Monoclinic BaRuO4 from first principles

The starting structure is a calculated one from the Alexandria database (agm005728843).

How was it computed?
HSE06: hybrid DFT (our DFT code), gave the structure
r2SCAN: meta-GGA DFT (our DFT code), relaxed for itself
MACE-MPA-0: machine-learned potential, relaxed for itself

Computing times, on virtual CPUs of a shared AMD EPYC server
Method | k-points | One run
HSE06 (our DFT code) | 4×3×3 | 91 s on 8 CPUs
HSE06 (VASP) | 2×2×2 | not given
r2SCAN (our DFT code) | 4×3×3 | 2 min on 2 CPUs
SCAN+rVV10 (VASP) | 4×3×3 | not given
r2SCAN+rVV10 (our DFT code) | 4×3×3 | 54 s on 2 CPUs
MACE-MPA-0 | n/a | under 1 s on 1 CPU
One run is the wall time to compute the 24-atom cell from scratch, at fixed geometry with those k-points, plus any analysis of its bands, orbitals and charges, which differs between methods. Semilocal runs correct the energies, forces and stresses of HSE06 (VASP) for a coarse k-mesh, and a single run's time leaves them out.

Bulk BaRuO4 was computed with parallel spins. At its relaxed geometry under PBEsol, the lower of two antiparallel starts ends within 15 meV per magnetic atom, so the true order is left open.

What does the calculation predict?
Property | HSE06 | r2SCAN | MACE-MPA-0
Band gap (eV) | 2.25 | 0.92 | n/a
Formation energy (eV/atom) | −1.637 | −1.812 | −1.773
Spin moment per atom (μB) | 0.33 | 0.33 | n/a
Volume per atom (Å³) | 17.51 | 17.24 | 18.43

In HSE06 the valence edge is mainly O p and Ru d. PBEsol in our DFT code disagrees on the band gap, giving 0.25 eV. Local-orbital PBEsol in the program CP2K disagrees on the band gap, giving 0.35 eV. PBEsol+DMFT in the program w2dynamics has no result, as its self-consistent loop didn't settle.

What is known of its stability?
At 0 K, PBEsol in our DFT code finds no imaginary vibration at the zone centre.

Where are the atoms?
data_BaRuO4
_symmetry_space_group_name_H-M 'P21/c'
_symmetry_Int_Tables_number 14
_cell_length_a 7.297
_cell_length_b 7.868
_cell_length_c 9.099
_cell_angle_alpha 90
_cell_angle_beta 126.46
_cell_angle_gamma 90
loop_
_atom_site_label
_atom_site_fract_x
_atom_site_fract_y
_atom_site_fract_z
O1 0.1135 0.8369 0.1124
O2 0.1918 0.5031 0.2485
O3 0.3287 0.6127 0.0192
O4 0.4111 0.2204 0.1272
Ru1 0.6924 0.166 0.3033
Ba1 0.1795 0.1546 0.2789